Relaxed structures: Ta2O5

Biaxial strain was applied to Ta2O5 in the (010) plane. Positive strain is tensile. The atoms and the rest of the lattice relaxed, so that the only stress is the imposed one.

Ta2O5 (Cmmm), +0.8% biaxial strain in the (010) plane, relaxed in r2SCAN:
{"group": "Cmmm", "cell": {"a": 3.869, "b": 12.971, "c": 3.889}, "sites": [["O", "2a", 0, 0, 0], ["O", "4i", 0, 0.3154, 0], ["O", "4j", 0, 0.1496, 0.5], ["Ta", "4i", 0, 0.1463, 0]]}

Ta2O5 (Cmmm), +0.8% biaxial strain in the (010) plane, relaxed in PBEsol:
{"group": "Cmmm", "cell": {"a": 3.87, "b": 12.945, "c": 3.891}, "sites": [["O", "2a", 0, 0, 0], ["O", "4i", 0, 0.3155, 0], ["O", "4j", 0, 0.1498, 0.5], ["Ta", "4i", 0, 0.1467, 0]]}

Ta2O5 (Cmmm), +1.6% biaxial strain in the (010) plane, relaxed in r2SCAN:
{"group": "Cmmm", "cell": {"a": 3.9, "b": 12.911, "c": 3.92}, "sites": [["O", "2b", 0, 0.5, 0], ["O", "4i", 0, 0.1841, 0], ["O", "4j", 0, 0.3502, 0.5], ["Ta", "4i", 0, 0.353, 0]]}

Ta2O5 (Cmmm), +1.6% biaxial strain in the (010) plane, relaxed in PBEsol:
{"group": "Cmmm", "cell": {"a": 3.901, "b": 12.885, "c": 3.922}, "sites": [["O", "2b", 0, 0.5, 0], ["O", "4i", 0, 0.1839, 0], ["O", "4j", 0, 0.35, 0.5], ["Ta", "4i", 0, 0.3527, 0]]}

Ta2O5 (Cmmm), +2.4% biaxial strain in the (010) plane, relaxed in r2SCAN:
{"group": "Cmmm", "cell": {"a": 3.93, "b": 12.855, "c": 3.95}, "sites": [["O", "2a", 0, 0, 0], ["O", "4i", 0, 0.3164, 0], ["O", "4j", 0, 0.15, 0.5], ["Ta", "4i", 0, 0.1475, 0]]}

Ta2O5 (Cmmm), +2.4% biaxial strain in the (010) plane, relaxed in r2SCAN+D3(BJ)-ATM:
{"group": "Cmmm", "cell": {"a": 3.926, "b": 12.846, "c": 3.948}, "sites": [["O", "2a", 0, 0, 0], ["O", "4i", 0, 0.3164, 0], ["O", "4j", 0, 0.15, 0.5], ["Ta", "4i", 0, 0.1475, 0]]}

Ta2O5 (Cmmm), +2.4% biaxial strain in the (010) plane, other dimensions held, relaxed in r2SCAN:
{"group": "Cmmm", "cell": {"a": 3.93, "b": 13.034, "c": 3.95}, "sites": [["O", "2a", 0, 0, 0], ["O", "4i", 0, 0.3154, 0], ["O", "4j", 0, 0.1492, 0.5], ["Ta", "4i", 0, 0.1467, 0]]}
